Computed properties of CrTi3C2N2 (P-6m2)

CrTi3C2N2 was modelled from CrMo3C2N2 (P-6m2; itself made from MoN by substitution) by replacing Mo by Ti.

Method
We optimised the atoms and lattice with plane-wave r2SCAN in VASP, keeping the symmetry. For comparison we relaxed it with PBEsol (GPAW) and the machine-learned potential MACE-MPA-0.

Computing times, on virtual CPUs of a shared Intel Xeon server
Method | k-points | One run
r2SCAN (VASP) | 14×14×3 | not given
PBEsol (GPAW) | 14×14×3 | 2 min on 6 CPUs
MACE-MPA-0 | n/a | under 1 s on 1 CPU
PBEsol+DMFT (w2dynamics) | 22×22×6 | not given
One run is the wall time to compute the 8-atom cell from scratch, at fixed geometry with those k-points, plus any analysis of its bands, orbitals and charges, which differs between methods. DMFT's k-points and times are for primitive cells, which can have fewer atoms, and one run covers its bands and all the iterations of its loop.

r2SCAN tends to overstate a metal's moments. The formation energy's elemental references include diamond-cubic C. Optical values are for the mean permittivity over polarisations, from direct transitions, broadened by 0.1 eV or more, and lack excitons, local fields and phonons. They have a k-mesh of their own (22×22×6), which can leave them a few per cent off. Free electrons have Gaussian fillings of 0.2 eV here, and an assumed damping of 0.1 eV. In tests on known metals, the reflectance of orange or red light was typically 5 points off, but up to 30 in coloured ones such as copper and gold. Where d or f shells are partly filled, semilocal DFT can put their empty levels several eV too low, or make an insulator a metal, and the spectrum is then far off. The spins were started parallel, and another order may lie lower.

Structure
The crystal is hexagonal (P-6m2). Its primitive cell in JSON:
{"lattice_angstrom": [[2.9861, 0.0, 0.0], [-1.4931, 2.586, 0.0], [0.0, 0.0, 10.4879]], "species": ["C", "C", "N", "N", "Cr", "Ti", "Ti", "Ti"], "fractional": [[0.6667, 0.3333, 0.3678], [0.6667, 0.3333, 0.6322], [0.3333, 0.6667, 0.1228], [0.3333, 0.6667, 0.8772], [0.0, 0.0, 0.0], [0.0, 0.0, 0.5], [0.0, 0.0, 0.2465], [0.0, 0.0, 0.7535]]}

Stability
At 0 K, MACE-MPA-0 finds no imaginary vibration in a supercell of 32 atoms.

Properties
Property | Method and value
Formation energy (eV/atom) | r2SCAN gives −0.728, PBEsol gives −0.675, MACE-MPA-0 gives −0.690
Spin moment per atom (μB) | r2SCAN gives 0.30, PBEsol gives 0.05
Volume per atom (Å³) | r2SCAN gives 10.12, PBEsol gives 9.64, MACE-MPA-0 gives 9.86
Reflectance at 589 nm (%) | r2SCAN gives 42.1, PBEsol gives 47.1

It has no band gap in r2SCAN, and the states at the Fermi level are mainly Ti d and Cr d. Dynamical mean-field theory (PBEsol+DMFT in w2dynamics; U = 5.7 eV and J = 0.7 eV on Cr d; U = 4.6 eV and J = 0.57 eV on Ti d; a static U of 6 eV on N p) describes the paramagnet at 600 K. Such results depend on U and J, and some true Mott insulators stay metals. The paramagnet is a metal whose quasiparticles are damped, so its mass enhancement is rough. It has a mass enhancement of 2.8 and unscreened d moments of up to 1.6 μB.